Relaxed structures: GaAs

In GaAs, one Ga atom in 18 was replaced by B or Ca. All runs used one cell of 36 atoms, in which the atoms and the lattice relaxed.

GaAs (started in P63mc), relaxed in SG4 (VASP):
{"group": "P3m1", "cell": {"a": 3.986, "c": 6.557}, "sites": [["As", "1b", "1/3", "2/3", 0.126], ["As", "1c", "2/3", "1/3", 0.6259], ["Ga", "1b", "1/3", "2/3", 0.5002], ["Ga", "1c", "2/3", "1/3", 0.0001]]}

GaAs (P63mc), relaxed in r2SCAN+D3(BJ) (our DFT code):
{"group": "P6_3mc", "cell": {"a": 3.975, "c": 6.55}, "sites": [["As", "2b", "1/3", "2/3", 0.1261], ["Ga", "2b", "1/3", "2/3", 0.5]]}

B substituting for Ga in GaAs (P63mc), 1 in 18, relaxed in r2SCAN (our DFT code):
{"group": "R3m", "cell": {"a": 11.879, "c": 19.581}, "sites": [["As", "3a", 0, 0, 0.3338], ["As", "3a", 0, 0, 0.6546], ["As", "3a", 0, 0, 0.9863], ["As", "9b", 0.0993, 0.1986, 0.4813], ["As", "9b", 0.11, 0.22, 0.1555], ["As", "9b", 0.1104, 0.5552, 0.4862], ["As", "18c", 0.0004, 0.3353, 0.3189], ["B", "3a", 0, 0, 0.4448], ["Ga", "3a", 0, 0, 0.1107], ["Ga", "3a", 0, 0, 0.7789], ["Ga", "9b", 0.1088, 0.2176, 0.6077], ["Ga", "9b", 0.1093, 0.2187, 0.2816], ["Ga", "9b", 0.1111, 0.5555, 0.6107], ["Ga", "18c", 0.0046, 0.3362, 0.1109]]}

B substituting for Ga in GaAs (P63mc), 1 in 18, relaxed in PBEsol (our DFT code):
{"group": "R3m", "cell": {"a": 11.86, "c": 19.534}, "sites": [["As", "3a", 0, 0, 0.3194], ["As", "3a", 0, 0, 0.6678], ["As", "3a", 0, 0, 0.9881], ["As", "9b", 0.0988, 0.1976, 0.8142], ["As", "9b", 0.1099, 0.2199, 0.4891], ["As", "9b", 0.1101, 0.5551, 0.8195], ["As", "18c", 0.0006, 0.3356, 0.6521], ["B", "3a", 0, 0, 0.7782], ["Ga", "3a", 0, 0, 0.1126], ["Ga", "3a", 0, 0, 0.4439], ["Ga", "9b", 0.1087, 0.2173, 0.9406], ["Ga", "9b", 0.1092, 0.2184, 0.6153], ["Ga", "9b", 0.1109, 0.5555, 0.9441], ["Ga", "18c", 0.0048, 0.3364, 0.4443]]}

B substituting for Ga in GaAs (P63mc), 1 in 18, relaxed in SG4 (VASP):
{"group": "R3m", "cell": {"a": 11.848, "c": 19.502}, "sites": [["As", "3a", 0, 0, 0.3193], ["As", "3a", 0, 0, 0.6681], ["As", "3a", 0, 0, 0.9882], ["As", "9b", 0.0986, 0.1973, 0.814], ["As", "9b", 0.1099, 0.2198, 0.4892], ["As", "9b", 0.11, 0.555, 0.8194], ["As", "18c", 0.0007, 0.3357, 0.6521], ["B", "3a", 0, 0, 0.7781], ["Ga", "3a", 0, 0, 0.1127], ["Ga", "3a", 0, 0, 0.4438], ["Ga", "9b", 0.1086, 0.2172, 0.9405], ["Ga", "9b", 0.1091, 0.2182, 0.6154], ["Ga", "9b", 0.1108, 0.5554, 0.9441], ["Ga", "18c", 0.0049, 0.3364, 0.4443]]}

B substituting for Ga in GaAs (P63mc), 1 in 18, relaxed in r2SCAN+D3(BJ) (our DFT code):
{"group": "R3m", "cell": {"a": 11.82, "c": 19.488}, "sites": [["As", "3a", 0, 0, 0.3338], ["As", "3a", 0, 0, 0.6546], ["As", "3a", 0, 0, 0.9863], ["As", "9b", 0.0994, 0.1987, 0.4813], ["As", "9b", 0.11, 0.22, 0.1556], ["As", "9b", 0.1103, 0.5552, 0.4862], ["As", "18c", 0.0005, 0.3353, 0.3189], ["B", "3a", 0, 0, 0.4448], ["Ga", "3a", 0, 0, 0.1107], ["Ga", "3a", 0, 0, 0.7789], ["Ga", "9b", 0.1088, 0.2177, 0.6076], ["Ga", "9b", 0.1093, 0.2186, 0.2816], ["Ga", "9b", 0.111, 0.5555, 0.6107], ["Ga", "18c", 0.0045, 0.3362, 0.1109]]}

B substituting for Ga in GaAs (P63mc), 1 in 18, relaxed in HSE06 (our DFT code):
{"group": "R3m", "cell": {"a": 11.909, "c": 19.632}, "sites": [["As", "3a", 0, 0, 0.3343], ["As", "3a", 0, 0, 0.6547], ["As", "3a", 0, 0, 0.9861], ["As", "9b", 0.0989, 0.1977, 0.4811], ["As", "9b", 0.11, 0.2199, 0.1556], ["As", "9b", 0.1102, 0.5551, 0.4861], ["As", "18c", 0.0005, 0.3354, 0.3188], ["B", "3a", 0, 0, 0.4448], ["Ga", "3a", 0, 0, 0.1106], ["Ga", "3a", 0, 0, 0.779], ["Ga", "9b", 0.1087, 0.2174, 0.6076], ["Ga", "9b", 0.1093, 0.2186, 0.2818], ["Ga", "9b", 0.111, 0.5555, 0.6106], ["Ga", "18c", 0.0048, 0.3364, 0.111]]}

Ca substituting for Ga in GaAs (P63mc), 1 in 18, spin-polarized, relaxed in r2SCAN (our DFT code):
{"group": "R3m", "cell": {"a": 12.072, "c": 19.963}, "sites": [["As", "3a", 0, 0, 0.3189], ["As", "3a", 0, 0, 0.6444], ["As", "3a", 0, 0, 0.9848], ["As", "9b", 0.0837, 0.5419, 0.4936], ["As", "9b", 0.1093, 0.5546, 0.1507], ["As", "9b", 0.1103, 0.5551, 0.8192], ["As", "18c", 0.0032, 0.3365, 0.3205], ["Ca", "3a", 0, 0, 0.783], ["Ga", "3a", 0, 0, 0.1096], ["Ga", "3a", 0, 0, 0.4436], ["Ga", "9b", 0.1042, 0.5521, 0.614], ["Ga", "9b", 0.1103, 0.2206, 0.6072], ["Ga", "9b", 0.1106, 0.5553, 0.9438], ["Ga", "18c", 0.0002, 0.3321, 0.1106]]}

Ca substituting for Ga in GaAs (P63mc), 1 in 18, spin-polarized, relaxed in PBEsol (our DFT code):
{"group": "R3m", "cell": {"a": 12.047, "c": 19.919}, "sites": [["As", "3a", 0, 0, 0.3121], ["As", "3a", 0, 0, 0.6513], ["As", "3a", 0, 0, 0.9854], ["As", "9b", 0.0836, 0.5418, 0.1605], ["As", "9b", 0.1094, 0.5547, 0.8173], ["As", "9b", 0.1102, 0.5551, 0.4856], ["As", "18c", 0.0036, 0.3367, 0.9871], ["Ca", "3a", 0, 0, 0.4506], ["Ga", "3a", 0, 0, 0.1101], ["Ga", "3a", 0, 0, 0.7761], ["Ga", "9b", 0.1041, 0.552, 0.2811], ["Ga", "9b", 0.1101, 0.2203, 0.2739], ["Ga", "9b", 0.1108, 0.5554, 0.6102], ["Ga", "18c", 0.0002, 0.3323, 0.7771]]}

Ca substituting for Ga in GaAs (P63mc), 1 in 18, spin-polarized, relaxed in r2SCAN+D3(BJ) (our DFT code):
{"group": "R3m", "cell": {"a": 12.01, "c": 19.866}, "sites": [["As", "3a", 0, 0, 0.3114], ["As", "3a", 0, 0, 0.6515], ["As", "3a", 0, 0, 0.9855], ["As", "9b", 0.0835, 0.5417, 0.1604], ["As", "9b", 0.1094, 0.5547, 0.8174], ["As", "9b", 0.1102, 0.5551, 0.4857], ["As", "18c", 0.0033, 0.3365, 0.9872], ["Ca", "3a", 0, 0, 0.4501], ["Ga", "3a", 0, 0, 0.1101], ["Ga", "3a", 0, 0, 0.7763], ["Ga", "9b", 0.1043, 0.5522, 0.2808], ["Ga", "9b", 0.1103, 0.2205, 0.2739], ["Ga", "9b", 0.1107, 0.5553, 0.6103], ["Ga", "18c", 0.0002, 0.3323, 0.7772]]}

Ca substituting for Ga in GaAs (P63mc), 1 in 18, spin-polarized, relaxed in HSE06 (our DFT code):
{"group": "R3m", "cell": {"a": 12.11, "c": 20.018}, "sites": [["As", "3a", 0, 0, 0.3191], ["As", "3a", 0, 0, 0.6439], ["As", "3a", 0, 0, 0.985], ["As", "9b", 0.0834, 0.5417, 0.4936], ["As", "9b", 0.1092, 0.5546, 0.1506], ["As", "9b", 0.1105, 0.5552, 0.8193], ["As", "18c", 0.0032, 0.3364, 0.3204], ["Ca", "3a", 0, 0, 0.7826], ["Ga", "3a", 0, 0, 0.1099], ["Ga", "3a", 0, 0, 0.4438], ["Ga", "9b", 0.1045, 0.5523, 0.6141], ["Ga", "9b", 0.1104, 0.2208, 0.6072], ["Ga", "9b", 0.1108, 0.5554, 0.944], ["Ga", "18c", 0.0005, 0.3322, 0.1106]]}
